Au2InGaSe2Te2 (C2)

This crystal was derived from Cu2InGaSe2Te2 (C2) by replacing Cu by Au.

How was it computed?
PBEsol: plane-wave DFT (GPAW), gave the structure
HSE06: hybrid DFT (VASP), at the PBEsol geometry
SevenNet-l3i5: machine-learned potential, relaxed for itself
r2SCAN: meta-GGA DFT (VASP), relaxed for itself

Computing times, on virtual CPUs of a shared Intel Xeon server
Method | k-points | One run
PBEsol (GPAW) | 5×5×6 | 4.3 min on 2 CPUs
r2SCAN (VASP) | 5×5×6 | not given
B3LYP (VASP) | 3×3×3 | not given
HSE06 (VASP) | 3×3×3 | not given
SevenNet-l3i5 | n/a | under 1 s on 1 CPU
One run is the wall time to compute the 8-atom cell from scratch, at fixed geometry with those k-points, plus any analysis of its bands, orbitals and charges, which differs between methods.

A machine-learned potential finds that this structure, once disturbed, distorts and gains at least 29 meV per atom. Spin-orbit coupling is left out of the properties listed below, though the crystal holds Te. A review of the runs doubts the band gap from r2SCAN (VASP), as this method may have relaxed the cell to another structure than the given one.

Where are the atoms?
data_Au2InGaSe2Te2
_symmetry_space_group_name_H-M 'C2'
_symmetry_Int_Tables_number 5
_cell_length_a 8.654
_cell_length_b 12.065
_cell_length_c 6.126
_cell_angle_alpha 90
_cell_angle_beta 134.85
_cell_angle_gamma 90
loop_
_atom_site_label
_atom_site_fract_x
_atom_site_fract_y
_atom_site_fract_z
Au1 0 0.0005 0
Au2 0 0.2382 0.5
Ga1 0 0.7298 0.5
Se1 0.2563 0.1199 0.496
In1 0 0.497 0
Te1 0.2652 0.3594 0.0128

In has 2 Se at 2.64 and 2 Te at 2.79 Å; Ga has 2 Se at 2.48 and 2 Te at 2.63 Å.

What is known of its stability?
At 0 K, PBEsol finds a vibration that is very soft or unstable.

What does the calculation predict?
Property | PBEsol | HSE06 | SevenNet-l3i5 | r2SCAN
Band gap (eV) | 0.04 | 0.18 | n/a | 0.27
Formation energy (eV/atom) | −0.222 | n/a | −0.269 | n/a
Volume per atom (Å³) | 28.34 | n/a | 30.26 | 29.00
Highest TO phonon at Γ (cm⁻¹) | 219 | n/a | 194 | 234

The PBEsol gap is so narrow that the bands may be crossed or inverted.